Trigonal InAlBSb3 from first principles

This crystal was derived from InAlBAs3 (P3m1; itself made from AlAs by substitution) by replacing As by Sb.

The geometry is from r2SCAN (our DFT code, 500 eV cutoff) under symmetry constraints. Values from the hybrid HSE06 (our DFT code), PBEsol (our DFT code) and the machine-learned potential MACE-MPA-0 follow a separate relaxation.

Computing times, on virtual CPUs of a shared AMD EPYC server
Method | k-points | One run
r2SCAN (our DFT code) | 10×10×4 | 49 s on 1 CPU
PBEsol (our DFT code) | 10×10×4 | 31 s on 1 CPU
MS2 (GPAW) | 10×10×4 | not given
MS0 (VASP) | 10×10×4 | not given
HSE06 (our DFT code) | 10×10×4 | 48 s on 8 CPUs
MACE-MPA-0 | n/a | under 1 s on 1 CPU
One run is the wall time to compute the 6-atom cell from scratch, at fixed geometry with those k-points, plus any analysis of its bands, orbitals and charges, which differs between methods.

The hardness isn't simulated, but is estimated as 0.151 times the shear modulus, by Teter's empirical rule. In tests on known covalent crystals, that was typically within 20% of the measured hardness, and at times 50% off. It leaves out the hardening of real samples by alloying, dopants and other defects. HSE06 tends to make a metal's bands too wide and its moments too large, so a GGA is often nearer to measurement. The density of states is a broadened average over interpolated bands, and can be 20% or more from the value at the Fermi level itself.

The crystal is trigonal (P3m1). Its primitive cell in extended XYZ format, in Å:
6
Lattice="4.2319 0 0 -2.116 3.665 0 0 0 10.6289" pbc="T T T"
B 0 0 10.513
Al 0 2.443 7.25
Sb 2.116 1.222 0.568
Sb 0 2.443 4.609
Sb 0 0 8.221
In 2.116 1.222 3.383

Property | r2SCAN | HSE06 | PBEsol | MACE-MPA-0
Formation energy (eV/atom) | 0.164 | 0.175 | 0.276 | 0.228
Volume per atom (Å³) | 27.48 | 27.21 | 26.95 | 27.91
Bulk modulus (GPa) | n/a | 58 | 56 | 54
Vickers hardness estimate (GPa) | n/a | 4.9 | 4.1 | 3.0
Density of states at E_F (states/eV per atom) | 0.07 | 0.04 | 0.11 | n/a
Shear modulus (GPa) | n/a | 32 | 27 | 20

It has no band gap in r2SCAN. It has none in HSE06 either.

At 0 K, r2SCAN finds no imaginary vibration at the zone centre. In r2SCAN it is unstable against its elements.